Orthorhombic La4O4SSe from first principles

La4O4SSe was modelled from Bi4O4SSe (Cmmm; itself made from Bi2O2Se by substitution) by replacing Bi by La.

Method
Structure relaxed by PBEsol in the program VASP. Relaxed separately: the machine-learned potential MACE-MPA-0.

Computing times, on virtual CPUs of a shared server
Method | k-points | One run
PBEsol (VASP) | 6×6×5 | 6.3 min on 2 CPUs
MACE-MPA-0 | n/a | under 1 s on 1 CPU
One run is the wall time to compute the 10-atom cell from scratch, at fixed geometry with those k-points, plus any analysis of its bands, orbitals and charges, which differs between methods.

The formation energy's elemental references include the S8 molecule.

Structure
The crystal is orthorhombic (Cmmm). Its primitive cell in POSCAR format:
La4O4SSe
1.0
4.5471 5.1208 0
-6.8482 -0.0333 0
0 0 5.5838
O S Se La
4 1 1 4
Direct
0 0.5 0.75
0.5 0 0.75
0.5 0 0.25
0 0.5 0.25
0.5 0.5 0.5
0 0 0
0.3501 0.6499 0
0.6499 0.3501 0
0.8501 0.1499 0.5
0.1499 0.8501 0.5

Properties
Property | Method and value
Band gap (eV) | PBEsol gives 2.60
Formation energy (eV/atom) | PBEsol gives −3.166, MACE-MPA-0 gives −3.216
Volume per atom (Å³) | PBEsol gives 19.50, MACE-MPA-0 gives 19.99
Bulk modulus (GPa) | MACE-MPA-0 gives 76
Harmonic-mean hole mass (m_e) | PBEsol gives 0.66

In PBEsol the gap is nearly direct; the valence edge is mainly S p, Se p and O p; the conduction edge is mainly La d and La f. PBEsol in the program GPAW has no result, as it didn't converge within the allowed steps. mBJ in the program VASP has no result, as it failed a test of convergence.

Stability
At 0 K, MACE-MPA-0 finds no imaginary vibration in a supercell of 80 atoms.